Relaxed structures: CuAg3Cl4

In CuAg3Cl4, one Cu atom in 4 was replaced by Mg, Co or Zn. All runs used one cell of 32 atoms, in which the atoms and the lattice relaxed.

Mg substituting for Cu in CuAg3Cl4 (P-43m), 1 in 4, relaxed in PBE (VASP):
{"group": "I-43m", "cell": {"a": 11.863}, "sites": [["Ag", "24g", 0.0056, 0.2555, 0.7445], ["Cl", "8c", 0.1162, 0.1162, 0.1162], ["Cl", "24g", 0.1137, 0.1137, 0.616], ["Cu", "6b", 0, 0, 0.5], ["Mg", "2a", 0, 0, 0]]}

Co substituting for Cu in CuAg3Cl4 (P-43m), 1 in 4, spin-polarized, relaxed in PBE (VASP):
{"group": "I-43m", "cell": {"a": 11.796}, "sites": [["Ag", "24g", 0.0006, 0.2517, 0.2517], ["Cl", "8c", 0.1134, 0.1134, 0.8866], ["Cl", "24g", 0.1146, 0.1146, 0.384], ["Co", "2a", 0, 0, 0], ["Cu", "6b", 0, 0, 0.5]]}

Zn substituting for Cu in CuAg3Cl4 (P-43m), 1 in 4, relaxed in PBE (VASP):
{"group": "I-43m", "cell": {"a": 11.842}, "sites": [["Ag", "24g", 0.0042, 0.2544, 0.7456], ["Cl", "8c", 0.1139, 0.1139, 0.1139], ["Cl", "24g", 0.114, 0.114, 0.6161], ["Cu", "6b", 0, 0, 0.5], ["Zn", "2a", 0, 0, 0]]}
